Relaxed structures: AlN

Biaxial strain was applied to AlN in the (111) plane. Positive strain is tensile. The atoms and the rest of the lattice relaxed, so that the only stress is the imposed one.

AlN (F-43m), relaxed in PBE (Quantum ESPRESSO):
{"group": "F-43m", "cell": {"a": 4.406}, "sites": [["Al", "4a", 0, 0, 0], ["N", "4d", 0.25, 0.25, 0.75]]}

AlN (F-43m), relaxed in PW91 (VASP):
{"group": "F-43m", "cell": {"a": 4.4}, "sites": [["Al", "4a", 0, 0, 0], ["N", "4c", 0.25, 0.25, 0.25]]}

AlN (F-43m), -2% biaxial strain in the (111) plane, relaxed in PBE (Quantum ESPRESSO):
{"group": "R3m", "cell": {"a": 3.053, "c": 7.686}, "sites": [["Al", "3a", 0, 0, 0.0013], ["N", "3a", 0, 0, 0.2487]]}

AlN (F-43m), -2% biaxial strain in the (111) plane, relaxed in PW91 (VASP):
{"group": "R3m", "cell": {"a": 3.049, "c": 7.673}, "sites": [["Al", "3a", 0, 0, 0.0013], ["N", "3a", 0, 0, 0.2487]]}

AlN (F-43m), -1% biaxial strain in the (111) plane, relaxed in PBE (Quantum ESPRESSO):
{"group": "R3m", "cell": {"a": 3.085, "c": 7.659}, "sites": [["Al", "3a", 0, 0, 0.9994], ["N", "3a", 0, 0, 0.7506]]}

AlN (F-43m), -1% biaxial strain in the (111) plane, relaxed in PW91 (VASP):
{"group": "R3m", "cell": {"a": 3.08, "c": 7.647}, "sites": [["Al", "3a", 0, 0, 0.0006], ["N", "3a", 0, 0, 0.2494]]}

AlN (F-43m), +1% biaxial strain in the (111) plane, relaxed in PBE (Quantum ESPRESSO):
{"group": "R3m", "cell": {"a": 3.147, "c": 7.606}, "sites": [["Al", "3a", 0, 0, 0.9994], ["N", "3a", 0, 0, 0.2506]]}

AlN (F-43m), +1% biaxial strain in the (111) plane, relaxed in PW91 (VASP):
{"group": "R3m", "cell": {"a": 3.142, "c": 7.595}, "sites": [["Al", "3a", 0, 0, 0.0006], ["N", "3a", 0, 0, 0.7494]]}

AlN (F-43m), +2% biaxial strain in the (111) plane, relaxed in PBE (Quantum ESPRESSO):
{"group": "R3m", "cell": {"a": 3.178, "c": 7.58}, "sites": [["Al", "3a", 0, 0, 0.0011], ["N", "3a", 0, 0, 0.7489]]}

AlN (F-43m), +2% biaxial strain in the (111) plane, relaxed in PW91 (VASP):
{"group": "R3m", "cell": {"a": 3.173, "c": 7.569}, "sites": [["Al", "3a", 0, 0, 0.9989], ["N", "3a", 0, 0, 0.2511]]}

AlN (F-43m), +2% biaxial strain in the (111) plane, other dimensions held, relaxed in PBE (Quantum ESPRESSO):
{"group": "R3m", "cell": {"a": 3.178, "c": 7.632}, "sites": [["Al", "3a", 0, 0, 0.0008], ["N", "3a", 0, 0, 0.7492]]}

AlN (F-43m), +2% biaxial strain in the (111) plane, other dimensions held, relaxed in PW91 (VASP):
{"group": "R3m", "cell": {"a": 3.173, "c": 7.62}, "sites": [["Al", "3a", 0, 0, 0.9992], ["N", "3a", 0, 0, 0.2508]]}
